Relaxed structures: Ag4Sn3Se8

One point defect at a time was put into Ag4Sn3Se8: Se-on-Sn antisite; Ag-on-Sn antisite. The perfect cell has 30 atoms. Its lattice was held, and the atoms relaxed.

A neutral Se-on-Sn antisite in Ag4Sn3Se8 (R-3m), 30-atom cell, relaxed in r2SCAN:
{"group": "C2/m", "cell": {"a": 13.777, "b": 7.954, "c": 14.428, "beta": 108.56}, "sites": [["Ag", "2b", 0, 0.5, 0], ["Ag", "2c", 0, 0, 0.5], ["Ag", "4i", 0.0643, 0.5, 0.201], ["Ag", "4i", 0.0687, 0, 0.6997], ["Ag", "4i", 0.2469, 0, 0.2492], ["Se", "2d", 0, 0.5, 0.5], ["Se", "4i", 0.1261, 0.5, 0.3881], ["Se", "4i", 0.1288, 0, 0.8866], ["Se", "4i", 0.1383, 0, 0.3849], ["Se", "4i", 0.1399, 0.5, 0.8838], ["Se", "8j", 0.1268, 0.2344, 0.1162], ["Se", "8j", 0.1279, 0.2684, 0.6162], ["Sn", "2a", 0, 0, 0], ["Sn", "4e", 0.25, 0.25, 0], ["Sn", "4f", 0.25, 0.25, 0.5]]}

A neutral Se-on-Sn antisite in Ag4Sn3Se8 (R-3m), 30-atom cell, relaxed in PBEsol:
{"group": "C2/m", "cell": {"a": 13.644, "b": 7.877, "c": 14.239, "beta": 108.63}, "sites": [["Ag", "2b", 0, 0.5, 0], ["Ag", "2c", 0, 0, 0.5], ["Ag", "4i", 0.0643, 0.5, 0.2005], ["Ag", "4i", 0.0647, 0, 0.6993], ["Ag", "4i", 0.2489, 0, 0.2493], ["Se", "2d", 0, 0.5, 0.5], ["Se", "4i", 0.1244, 0.5, 0.3868], ["Se", "4i", 0.1287, 0, 0.8851], ["Se", "4i", 0.1385, 0.5, 0.8803], ["Se", "4i", 0.1389, 0, 0.3798], ["Se", "8j", 0.1259, 0.2672, 0.618], ["Se", "8j", 0.128, 0.2358, 0.1196], ["Sn", "2a", 0, 0, 0], ["Sn", "4e", 0.25, 0.25, 0], ["Sn", "4f", 0.25, 0.25, 0.5]]}

A neutral Ag-on-Sn antisite in Ag4Sn3Se8 (R-3m), 30-atom cell, relaxed in r2SCAN:
{"group": "C2/m", "cell": {"a": 13.777, "b": 7.954, "c": 14.428, "beta": 108.56}, "sites": [["Ag", "2b", 0, 0.5, 0], ["Ag", "2c", 0, 0, 0.5], ["Ag", "2d", 0, 0.5, 0.5], ["Ag", "4i", 0.0844, 0.5, 0.2078], ["Ag", "4i", 0.1931, 0, 0.7277], ["Ag", "4i", 0.2473, 0, 0.2554], ["Se", "4i", 0.1232, 0, 0.3994], ["Se", "4i", 0.1236, 0.5, 0.3939], ["Se", "4i", 0.1272, 0.5, 0.8947], ["Se", "4i", 0.1319, 0, 0.8862], ["Se", "8j", 0.1358, 0.2269, 0.1245], ["Se", "8j", 0.1407, 0.2701, 0.6238], ["Sn", "2a", 0, 0, 0], ["Sn", "4e", 0.25, 0.25, 0], ["Sn", "4f", 0.25, 0.25, 0.5]]}

A neutral Ag-on-Sn antisite in Ag4Sn3Se8 (R-3m), 30-atom cell, relaxed in PBEsol:
{"group": "C2/m", "cell": {"a": 13.644, "b": 7.877, "c": 14.239, "beta": 108.63}, "sites": [["Ag", "2b", 0, 0.5, 0], ["Ag", "2c", 0, 0, 0.5], ["Ag", "2d", 0, 0.5, 0.5], ["Ag", "4i", 0.0837, 0.5, 0.207], ["Ag", "4i", 0.196, 0, 0.7285], ["Ag", "4i", 0.2475, 0, 0.2558], ["Se", "4i", 0.1211, 0, 0.3985], ["Se", "4i", 0.122, 0.5, 0.393], ["Se", "4i", 0.1225, 0.5, 0.8938], ["Se", "4i", 0.1313, 0, 0.8836], ["Se", "8j", 0.1394, 0.2263, 0.1304], ["Se", "8j", 0.1396, 0.2722, 0.6256], ["Sn", "2a", 0, 0, 0], ["Sn", "4e", 0.25, 0.25, 0], ["Sn", "4f", 0.25, 0.25, 0.5]]}
